Relaxed structures: In3AlN4

Films of In3AlN4 with (11-20) faces were cut to different thicknesses. Each has the bulk's composition, and bare surfaces. Indices refer to the conventional cell of the ordered crystal (P3m1). The in-plane lattice was held at the bulk's, and all atoms relaxed.

The (11-20) surface of In3AlN4 (P3m1), 3.4 Å film, relaxed in PBEsol (VASP):
16
Lattice="11.1915 0 0 0 5.9321 0 0 0 14.7125" pbc="T T F"
N 3.552 1.063 6.36
N 6.376 4.832 6.374
N 9.323 0.962 6.53
In 5.534 0.738 6.797
N 0.621 5.069 6.83
In 8.376 5.094 6.758
In 2.642 5.237 6.923
Al 11.029 0.732 7.042
Al 11.029 3.698 7.671
In 2.642 2.271 7.789
N 0.621 2.103 7.882
In 5.534 3.704 7.916
In 8.376 2.128 7.955
N 9.323 3.928 8.183
N 6.376 1.866 8.338
N 3.552 4.029 8.353

The (11-20) surface of In3AlN4 (P3m1), 5.1 Å film, relaxed in PBEsol (VASP):
24
Lattice="11.1915 0 0 0 5.9321 0 0 0 16.425" pbc="T T F"
N 9.335 1.048 6.443
N 3.446 1.067 6.361
N 6.386 4.84 6.362
In 5.487 0.773 6.572
In 2.584 5.119 6.612
In 8.431 5.122 6.571
N 0.533 4.996 6.711
Al 11.066 0.771 6.856
N 6.356 1.906 8.213
N 0.535 1.999 8.213
In 2.758 1.993 8.213
In 8.518 1.995 8.213
In 5.69 3.927 8.213
Al 11.175 3.938 8.213
N 3.515 3.981 8.213
N 9.274 3.975 8.213
Al 11.066 0.771 9.569
N 0.533 4.996 9.714
In 2.584 5.119 9.813
In 5.487 0.773 9.853
In 8.431 5.122 9.854
N 9.335 1.048 9.982
N 3.446 1.067 10.064
N 6.386 4.84 10.063

The (11-20) surface of In3AlN4 (P3m1), 6.9 Å film, relaxed in PBEsol (VASP):
32
Lattice="11.1915 0 0 0 5.9321 0 0 0 18.1375" pbc="T T F"
N 3.443 1.06 6.325
N 6.388 4.86 6.341
N 9.345 1.023 6.436
In 5.479 0.782 6.588
In 8.429 5.112 6.612
In 2.588 5.128 6.664
N 0.554 5.028 6.838
Al 11.042 0.769 6.983
In 2.713 1.988 8.119
In 8.494 1.996 8.116
In 5.644 3.927 8.114
N 6.345 1.918 8.174
N 0.515 2.004 8.247
Al 11.166 3.926 8.219
N 3.486 3.968 8.203
N 9.272 3.968 8.215
N 3.486 1.002 9.935
N 9.272 1.002 9.923
Al 11.166 0.96 9.919
N 0.515 4.97 9.891
In 5.644 0.961 10.024
N 6.345 4.884 9.964
In 2.713 4.954 10.019
In 8.494 4.962 10.021
Al 11.042 3.735 11.155
N 0.554 2.062 11.3
In 8.429 2.145 11.526
In 2.588 2.161 11.474
In 5.479 3.748 11.549
N 9.345 3.99 11.702
N 6.388 1.894 11.797
N 3.443 4.026 11.813

The (11-20) surface of In3AlN4 (P3m1), 8.6 Å film, relaxed in PBEsol (VASP):
40
Lattice="11.1915 0 0 0 5.9321 0 0 0 19.85" pbc="T T F"
N 3.429 1.065 6.307
N 6.397 4.866 6.308
N 9.364 1.035 6.443
In 5.468 0.779 6.544
In 2.576 5.13 6.632
In 8.438 5.125 6.575
N 0.554 5.028 6.893
Al 11.043 0.769 7.036
N 6.339 1.925 8.134
In 2.717 1.981 8.128
In 8.491 1.987 8.132
In 5.652 3.94 8.099
N 3.493 3.959 8.157
N 9.266 3.959 8.178
N 0.517 2.007 8.323
Al 11.157 3.935 8.296
N 3.431 1 9.925
In 5.595 0.967 9.925
N 9.273 1.017 9.925
Al 11.17 0.983 9.925
N 0.472 4.928 9.925
In 2.677 4.923 9.925
N 6.339 4.889 9.925
In 8.5 4.954 9.925
N 0.517 2.007 11.527
Al 11.157 3.935 11.554
N 6.339 1.925 11.716
In 2.717 1.981 11.722
In 8.491 1.987 11.718
N 3.493 3.959 11.693
N 9.266 3.959 11.672
In 5.652 3.94 11.751
Al 11.043 0.769 12.814
N 0.554 5.028 12.957
In 2.576 5.13 13.218
In 5.468 0.779 13.306
In 8.438 5.125 13.275
N 9.364 1.035 13.407
N 3.429 1.065 13.543
N 6.397 4.866 13.542
